LaInAl (P-6m2)

The starting structure is a calculated one from the Alexandria database (agm003158745).

Method
The geometry is from PBEsol (VASP, 450 eV cutoff) under symmetry constraints. Single-point runs followed with the hybrid HSE06 (VASP) and r2SCAN (GPAW). Values from the machine-learned potential PET-OMat-S follow a separate relaxation.

Computing times, on virtual CPUs of a shared AMD EPYC server
Method | k-points | One run
PBEsol (VASP) | 10×10×10 | not given
r2SCAN (GPAW) | 10×10×10 | 98 s on 8 CPUs
HSE06 (VASP) | 10×10×10 | not given
PET-OMat-S | n/a | under 1 s on 1 CPU
One run is the wall time to compute the 3-atom cell from scratch, at fixed geometry with those k-points, plus any analysis of its bands, orbitals and charges, which differs between methods. HSE06 (VASP) takes its exact exchange from every second k-point along each axis.

The Fermi velocity is from interpolated bands, which at times puts it 10 to 20% too low. HSE06 tends to make a metal's bands too wide and its moments too large, so a GGA is often nearer to measurement. The density of states is a broadened average over interpolated bands, and can be 20% or more from the value at the Fermi level itself.

Structure
The crystal is hexagonal (P-6m2). Its primitive cell in POSCAR format:
LaInAl
1.0
4.7612 0 0
-2.3806 4.1233 0
0 0 3.8549
Al In La
1 1 1
Direct
0.6667 0.3333 0.5
0.3333 0.6667 0.5
0 0 0

Properties
Formation energy (eV/atom): PBEsol gives −0.497, PET-OMat-S gives −0.475
Volume per atom (Å³): PBEsol gives 25.23, PET-OMat-S gives 26.27
Bulk modulus (GPa): PBEsol gives 63, PET-OMat-S gives 53
Density of states at E_F (states/eV per atom): PBEsol gives 0.53, HSE06 gives 0.36, r2SCAN gives 0.47
Shear modulus (GPa): PBEsol gives 43, PET-OMat-S gives 38
Debye temperature from elasticity (K): PBEsol gives 296, PET-OMat-S gives 281
Highest phonon at Γ (cm⁻¹): PBEsol gives 272, PET-OMat-S gives 256
Mean Fermi velocity (10⁵ m/s): PBEsol gives 4.9, HSE06 gives 6.9, r2SCAN gives 5.4

It has no band gap in PBEsol. It has none in HSE06 either. r2SCAN in the program VASP has no result, as it relaxes the parent to another structure.

Stability
At 0 K, PBEsol finds no imaginary vibration at the zone centre, though PET-OMat-S finds it unstable, with imaginary vibration in a supercell of 48 atoms (down to 68i cm⁻¹).